Orthorhombic CaAs2 from first principles

The starting structure is a calculated one from the Alexandria database (agm002203322).

r2SCAN: meta-GGA DFT (our DFT code), gave the structure
PBEsol: plane-wave DFT (our DFT code), relaxed for itself
PET-OMAD-S: machine-learned potential, relaxed for itself

Computing times, on virtual CPUs of a shared AMD EPYC server
Method | k-points | One run
r2SCAN (our DFT code) | 4×7×3 | 77 s on 1 CPU
r2SCAN (VASP) | 4×7×3 | not given
PBEsol (our DFT code) | 4×7×3 | 44 s on 1 CPU
rSCAN (VASP) | 4×7×3 | not given
mTASK (VASP) | 4×7×3 | not given
HSE06 (VASP) | 2×4×1 | not given
PET-OMAD-S | n/a | under 1 s on 1 CPU
One run is the wall time to compute the 12-atom cell from scratch, at fixed geometry with those k-points, plus any analysis of its bands, orbitals and charges, which differs between methods.

Orthorhombic, Pnma (No. 62), with a = 6.955 Å, b = 3.776 Å, c = 10.576 Å
Ca 4c (0.193, 1/4, 0.8779)
As 4c (0.140, 1/4, 0.5881), 4c (0.158, 1/4, 0.1700)

At 0 K, PBEsol finds no imaginary vibration at the zone centre.

Formation energy (eV/atom): r2SCAN gives −0.869, PBEsol gives −0.759, PET-OMAD-S gives −0.769
Volume per atom (Å³): r2SCAN gives 23.15, PBEsol gives 22.08, PET-OMAD-S gives 22.09
Bulk modulus (GPa): PBEsol gives 51, PET-OMAD-S gives 51
Shear modulus (GPa): PBEsol gives 35, PET-OMAD-S gives 32
Debye temperature from elasticity (K): PBEsol gives 319, PET-OMAD-S gives 307
Highest TO phonon at Γ (cm⁻¹): PBEsol gives 233, PET-OMAD-S gives 235

It has no band gap in r2SCAN.